Relaxed structures: Si2CN4

One point defect at a time was put into Si2CN4: N-on-C antisite; Si vacancy. The perfect cell has 28 atoms. Its lattice was held, and the atoms relaxed.

A neutral N-on-C antisite in Si2CN4 (Aea2), 28-atom cell, spin-polarized, relaxed in PBEsol (Quantum ESPRESSO):
28
Lattice="-5.5023 0 -4.8669 5.5023 0 -4.8669 0 -6.9899 -2.4335" pbc="T T T"
Si -0.529 -2.833 -10.047
N -0.142 -1.209 -9.744
N 0.694 -3.833 -9.31
Si 0.544 -4.158 -7.616
Si -2.222 -2.84 -7.615
Si 3.287 -2.775 -7.627
C 0.001 -6.984 -7.36
N -2.606 -1.207 -7.36
N 0.212 -5.793 -7.313
N 2.975 -1.115 -7.2
N -3.44 -3.836 -6.868
N 2.051 -3.727 -6.864
N -0.697 -3.198 -6.868
N -2.739 -6.98 -5.242
Si -3.28 -4.214 -5.183
Si 2.215 -4.149 -5.193
Si -0.541 -2.827 -5.186
N 2.558 -5.799 -4.981
N -0.217 -1.185 -4.916
N -2.92 -5.859 -4.74
N 0.695 -3.785 -4.431
N -2.067 -3.206 -4.436
N 3.455 -3.211 -4.427
Si 0.526 -4.162 -2.751
N 0.149 -5.795 -2.487
C 2.729 -0.007 -2.545
N -0.692 -3.166 -2.006
C 0 -0.007 -0.061

A neutral Si vacancy in Si2CN4 (Aea2), 28-atom cell, spin-polarized, relaxed in PBEsol (Quantum ESPRESSO):
27
Lattice="-5.5023 0 -4.8669 5.5023 0 -4.8669 0 -6.9899 -2.4335" pbc="T T T"
Si -0.514 -2.84 -10.133
N -0.199 -1.185 -9.904
C 2.449 -6.954 -9.335
N 0.754 -3.727 -9.326
Si 0.604 -4.138 -7.657
Si -2.127 -2.843 -7.643
N 0.062 -5.747 -7.505
C -0.113 -6.94 -7.398
N -2.535 -1.209 -7.446
N 2.141 -4.071 -6.922
N -3.371 -3.817 -6.909
N -0.573 -3.1 -6.893
N 2.36 -1.04 -6.358
Si -3.263 -4.186 -5.206
Si 2.296 -4.162 -5.234
Si -0.456 -2.783 -5.176
N -2.981 -5.857 -5.056
N 2.542 -5.82 -4.894
N -0.337 -1.13 -4.818
N -1.943 -3.342 -4.603
N 0.812 -3.7 -4.466
N 3.539 -3.267 -4.443
Si 0.609 -4.156 -2.822
C 0.02 -6.988 -2.65
N 0.241 -5.799 -2.649
C 2.762 -0.018 -2.551
N -0.563 -3.2 -2.06
